Relaxed structures: TaB2

Shear strain was applied to TaB2 between [11-20] and [1-100]. The strain is the decrease of the right angle between them, in hundredths of a radian. Only the atoms relaxed in the strained cells.

TaB2 (P6/mmm), relaxed in PW91 (Quantum ESPRESSO):
{"group": "P6/mmm", "cell": {"a": 3.096, "c": 3.332}, "sites": [["B", "2d", "1/3", "2/3", 0.5], ["Ta", "1a", 0, 0, 0]]}

TaB2 (P6/mmm), +1.12% shear strain between [11-20] and [1-100], relaxed in PBE (VASP):
{"group": "P2/m", "cell": {"a": 3.086, "b": 3.326, "c": 3.101, "beta": 119.52}, "sites": [["B", "2n", 0.3333, 0.5, 0.6664], ["Ta", "1a", 0, 0, 0]]}

TaB2 (P6/mmm), +2.25% shear strain between [11-20] and [1-100], relaxed in PBE (VASP):
{"group": "P2/m", "cell": {"a": 3.071, "b": 3.326, "c": 3.102, "beta": 119.03}, "sites": [["B", "2n", 0.3331, 0.5, 0.6661], ["Ta", "1a", 0, 0, 0]]}

TaB2 (P6/mmm), +3.38% shear strain between [11-20] and [1-100], relaxed in PBE (VASP):
{"group": "P2/m", "cell": {"a": 3.056, "b": 3.326, "c": 3.102, "beta": 118.54}, "sites": [["B", "2n", 0.3329, 0.5, 0.6658], ["Ta", "1a", 0, 0, 0]]}

TaB2 (P6/mmm), +3.38% shear strain between [11-20] and [1-100], relaxed in PW91 (Quantum ESPRESSO):
{"group": "P2/m", "cell": {"a": 3.051, "b": 3.332, "c": 3.096, "beta": 118.54}, "sites": [["B", "2n", 0.3329, 0.5, 0.6657], ["Ta", "1a", 0, 0, 0]]}

TaB2 (P6/mmm), +3.38% shear strain between [11-20] and [1-100], relaxed in r2SCAN (GPAW):
{"group": "P2/m", "cell": {"a": 3.047, "b": 3.306, "c": 3.093, "beta": 118.54}, "sites": [["B", "2n", 0.333, 0.5, 0.6657], ["Ta", "1a", 0, 0, 0]]}
